Relaxed structures: InAlN2

Films of InAlN2 with (010) faces were cut to different thicknesses. Each has the bulk's composition, and bare surfaces. Indices refer to the conventional cell of the ordered crystal (Pmc21). The in-plane lattice was held at the bulk's, and all atoms relaxed.

The (010) surface of InAlN2 (Pmc21), 5.8 Å film, relaxed in PBEsol (GPAW):
8
Lattice="5.3771 0 0 0 3.2969 0 0 0 16.7308" pbc="T T F"
N 0.532 0 6.556
In 2.563 0 6.804
Al 0.029 1.648 7.275
N 3.544 1.648 7.614
N 0.855 1.648 9.117
Al 2.718 1.648 9.456
In 5.251 0 9.927
N 3.22 0 10.174

The (010) surface of InAlN2 (Pmc21), 11.5 Å film, relaxed in PBEsol (GPAW):
16
Lattice="5.3771 0 0 0 3.2969 0 0 0 22.4903" pbc="T T F"
N 0.494 0 6.565
In 2.526 0 6.738
Al 0.019 1.648 7.344
N 3.508 1.648 7.591
N 0.82 1.648 9.131
Al 2.701 1.648 9.345
In 0.033 0 10.199
N 3.233 0 10.174
N 0.545 0 12.317
In 2.722 0 12.291
Al 0.012 1.648 13.145
N 3.509 1.648 13.359
N 0.82 1.648 14.9
Al 2.707 1.648 15.146
In 5.215 0 15.753
N 3.183 0 15.926

The (010) surface of InAlN2 (Pmc21), 17.3 Å film, relaxed in PBEsol (GPAW):
24
Lattice="5.3771 0 0 0 3.2969 0 0 0 28.2499" pbc="T T F"
N 0.484 0 6.563
In 2.516 0 6.731
Al 0.009 1.648 7.344
N 3.497 1.648 7.585
N 0.808 1.648 9.131
Al 2.689 1.648 9.337
In 0.027 0 10.209
N 3.225 0 10.168
N 0.53 0 12.322
In 2.701 0 12.269
Al 0.014 1.648 13.187
N 3.502 1.648 13.345
N 0.813 1.648 14.904
Al 2.703 1.648 15.063
N 3.219 0 15.928
In 0.012 0 15.98
In 2.716 0 18.041
N 0.536 0 18.082
Al 0.001 1.648 18.913
N 3.497 1.648 19.119
N 0.809 1.648 20.665
Al 2.697 1.648 20.906
In 5.204 0 21.519
N 3.172 0 21.687
